Relaxed structures: Ta2O5

In Ta2O5, every O atom was replaced by S or Se. Each began in the structure of Ta2O5, and the atoms and the lattice relaxed within its symmetry.

Ta2O5 (Pbam), relaxed in PBEsol (VASP):
{"group": "Pbam", "cell": {"a": 5.703, "b": 11.959, "c": 3.572}, "sites": [["O", "2b", 0, 0, 0.5], ["O", "4g", 0.2328, 0.3856, 0], ["O", "4h", 0.0975, 0.2343, 0.5], ["Ta", "4h", 0.1563, 0.8581, 0.5]]}

Ta2S5 (Pbam), relaxed in PBEsol (VASP):
{"group": "Pbam", "cell": {"a": 5.975, "b": 15.3, "c": 3.91}, "sites": [["S", "2b", 0, 0, 0.5], ["S", "4g", 0.1555, 0.3789, 0], ["S", "4h", 0.2064, 0.2049, 0.5], ["Ta", "4h", 0.1374, 0.8571, 0.5]]}

Ta2S5 (Pbam), relaxed in LDA (SIESTA):
{"group": "Pbam", "cell": {"a": 5.791, "b": 15.125, "c": 3.788}, "sites": [["S", "2b", 0, 0, 0.5], ["S", "4g", 0.1177, 0.3851, 0], ["S", "4h", 0.1915, 0.2058, 0.5], ["Ta", "4h", 0.1605, 0.8593, 0.5]]}

Ta2Se5 (Pbam), relaxed in PBEsol (VASP):
{"group": "Pbam", "cell": {"a": 6.201, "b": 16.007, "c": 3.99}, "sites": [["Se", "2b", 0, 0, 0.5], ["Se", "4g", 0.1238, 0.3842, 0], ["Se", "4h", 0.1979, 0.2057, 0.5], ["Ta", "4h", 0.1529, 0.8585, 0.5]]}

Ta2Se5 (Pbam), relaxed in LDA (SIESTA):
{"group": "Pbam", "cell": {"a": 6.088, "b": 15.873, "c": 3.893}, "sites": [["Se", "2b", 0, 0, 0.5], ["Se", "4g", 0.0953, 0.3894, 0], ["Se", "4h", 0.1821, 0.2068, 0.5], ["Ta", "4h", 0.1705, 0.8606, 0.5]]}
